Trigonal GaAsSiS from first principles

This crystal was derived from GaAsSiSe (P3m1) by replacing Se by S.

The geometry is from r2SCAN+D3(BJ) (VASP, 450 eV cutoff) under symmetry constraints. Single-point runs followed with G0W0@HSE06 (VASP).

Computing times, on virtual CPUs of a shared Intel Xeon server
Method | k-points | One run
r2SCAN+D3(BJ) (VASP) | 9×9×4 | 56 s on 1 CPU
r2SCAN+rVV10 (VASP) | 9×9×4 | 3 min on 1 CPU
PBEsol0 (VASP) | 5×5×2 | 2.2 min on 1 CPU
HSE06+D3(BJ) (VASP) | 4×4×2 | 1.7 min on 1 CPU
G0W0@HSE06 (VASP) | 6×6×2 | 11 min on 16 CPUs
evGW@r2SCAN (VASP) | 6×6×2 | 8.5 min on 16 CPUs
One run is the wall time to compute the 4-atom cell from scratch, at fixed geometry with those k-points, plus any analysis of its bands, orbitals and charges, which differs between methods. Semilocal runs correct the energies, forces and stresses of HSE06+D3(BJ) (VASP) for a coarse k-mesh, and a single run's time leaves them out.

The G0W0@HSE06 gap is rough, as its basis and k-mesh aren't fully converged. The formation energy's elemental references include the S8 molecule. A mobility here is the drift mobility that phonons alone allow, with no impurities, defects or alloy disorder; a Hall mobility can be 0.6 to 2 times that. It is from the Boltzmann equation at the r2SCAN+D3(BJ) geometry, with bands fitted to a separate HSE06 run and spin–orbit coupling added. The phonons and couplings are PBEsol's, as the program for them takes no meta-GGA. The phonons are adjusted to match the speeds of sound and zone-centre vibrations of r2SCAN+D3(BJ) (VASP), and PBEsol's permittivity is lowered by a rule tuned to measured ones. In tests with r2SCAN the mobility was 0.7 to 1.2 times the highest measured one for the purest crystals (Si, Ge, GaAs and InP). Across 33 crystals this ratio was typically 1.3, as it was with PBEsol, and between 0.8 and 5 in four cases out of five. A change of under about 10% can be numerical. For electrons, two kinds of valley lie so close in energy that HSE06's usual error could change the mobility greatly.

The crystal is trigonal, P3m1 (No. 156), with a = 3.640 Å, c = 7.760 Å. Its sites are Si 1a (0, 0, 0.286); Ga 1a (0, 0, 0.979); As 1b (1/3, 2/3, 0.426); S 1c (2/3, 1/3, 0.847).

At 0 K, r2SCAN+D3(BJ) finds no imaginary vibration at the zone centre.

Property | Method and value
Band gap (eV) | r2SCAN+D3(BJ) gives 1.33, G0W0@HSE06 gives 1.98
Formation energy (eV/atom) | r2SCAN+D3(BJ) gives −0.443
Volume per atom (Å³) | r2SCAN+D3(BJ) gives 22.26
Electron mobility at 300 K (mean over directions), in cm²/(V s) | r2SCAN+D3(BJ) gives 65.8

In r2SCAN+D3(BJ) the gap is indirect; the valence edge is mainly S p and As p. evGW@r2SCAN tends to overestimate gaps. The self-consistent evGW@r2SCAN in the program VASP gives a band gap of 2.02 eV. LDA in the program GPAW disagrees on the band gap, giving 0.61 eV.